Relaxed structures: TaNb4N5

A uniaxial stress strained TaNb4N5 along [11-20]. Positive strain is tensile. The atoms and the rest of the lattice relaxed, so that the only stress is the imposed one.

TaNb4N5 (P-6m2), -1% uniaxial strain along [11-20], relaxed in r2SCAN (VASP):
{"group": "Amm2", "cell": {"a": 14.413, "b": 2.921, "c": 5.127}, "sites": [["N", "2b", 0.5, 0, 0.6664], ["N", "4c", 0.0994, 0, 0.6665], ["N", "4c", 0.3, 0, 0.6664], ["Nb", "4c", 0.2002, 0, 0.3336], ["Nb", "4c", 0.4001, 0, 0.3336], ["Ta", "2a", 0, 0, 0.3334]]}

TaNb4N5 (P-6m2), -1% uniaxial strain along [11-20], relaxed in PBEsol (VASP):
{"group": "Amm2", "cell": {"a": 14.315, "b": 2.903, "c": 5.096}, "sites": [["N", "2b", 0.5, 0, 0.6663], ["N", "4c", 0.0997, 0, 0.6664], ["N", "4c", 0.3001, 0, 0.6663], ["Nb", "4c", 0.2003, 0, 0.3337], ["Nb", "4c", 0.4001, 0, 0.3337], ["Ta", "2a", 0, 0, 0.3336]]}

TaNb4N5 (P-6m2), +1% uniaxial strain along [11-20], relaxed in r2SCAN (VASP):
{"group": "Amm2", "cell": {"a": 14.38, "b": 2.98, "c": 5.093}, "sites": [["N", "2b", 0.5, 0, 0.3331], ["N", "4c", 0.0994, 0, 0.3331], ["N", "4c", 0.3001, 0, 0.3331], ["Nb", "4c", 0.2002, 0, 0.6669], ["Nb", "4c", 0.4001, 0, 0.667], ["Ta", "2a", 0, 0, 0.6668]]}

TaNb4N5 (P-6m2), +1% uniaxial strain along [11-20], relaxed in PBEsol (VASP):
{"group": "Amm2", "cell": {"a": 14.28, "b": 2.962, "c": 5.062}, "sites": [["N", "2b", 0.5, 0, 0.3329], ["N", "4c", 0.0997, 0, 0.3331], ["N", "4c", 0.3002, 0, 0.333], ["Nb", "4c", 0.2003, 0, 0.667], ["Nb", "4c", 0.4001, 0, 0.667], ["Ta", "2a", 0, 0, 0.6669]]}

TaNb4N5 (P-6m2), +2% uniaxial strain along [11-20], relaxed in r2SCAN (VASP):
{"group": "Amm2", "cell": {"a": 14.363, "b": 3.009, "c": 5.078}, "sites": [["N", "2b", 0.5, 0, 0.3329], ["N", "4c", 0.0994, 0, 0.333], ["N", "4c", 0.3001, 0, 0.3329], ["Nb", "4c", 0.2002, 0, 0.6671], ["Nb", "4c", 0.4001, 0, 0.6672], ["Ta", "2a", 0, 0, 0.6669]]}

TaNb4N5 (P-6m2), +2% uniaxial strain along [11-20], relaxed in PBEsol (VASP):
{"group": "Amm2", "cell": {"a": 14.263, "b": 2.991, "c": 5.046}, "sites": [["N", "2b", 0.5, 0, 0.3325], ["N", "4c", 0.0997, 0, 0.3328], ["N", "4c", 0.3002, 0, 0.3327], ["Nb", "4c", 0.2003, 0, 0.6673], ["Nb", "4c", 0.4001, 0, 0.6674], ["Ta", "2a", 0, 0, 0.6671]]}

TaNb4N5 (P-6m2), +2% uniaxial strain along [11-20], other dimensions held, relaxed in r2SCAN (VASP):
{"group": "Amm2", "cell": {"a": 14.397, "b": 3.009, "c": 5.11}, "sites": [["N", "2b", 0.5, 0, 0.3331], ["N", "4c", 0.0993, 0, 0.3331], ["N", "4c", 0.3001, 0, 0.3331], ["Nb", "4c", 0.2002, 0, 0.6669], ["Nb", "4c", 0.4001, 0, 0.667], ["Ta", "2a", 0, 0, 0.6668]]}

TaNb4N5 (P-6m2), +2% uniaxial strain along [11-20], other dimensions held, relaxed in PBEsol (VASP):
{"group": "Amm2", "cell": {"a": 14.296, "b": 2.991, "c": 5.079}, "sites": [["N", "2b", 0.5, 0, 0.3328], ["N", "4c", 0.0996, 0, 0.333], ["N", "4c", 0.3001, 0, 0.3329], ["Nb", "4c", 0.2003, 0, 0.6671], ["Nb", "4c", 0.4001, 0, 0.6672], ["Ta", "2a", 0, 0, 0.667]]}
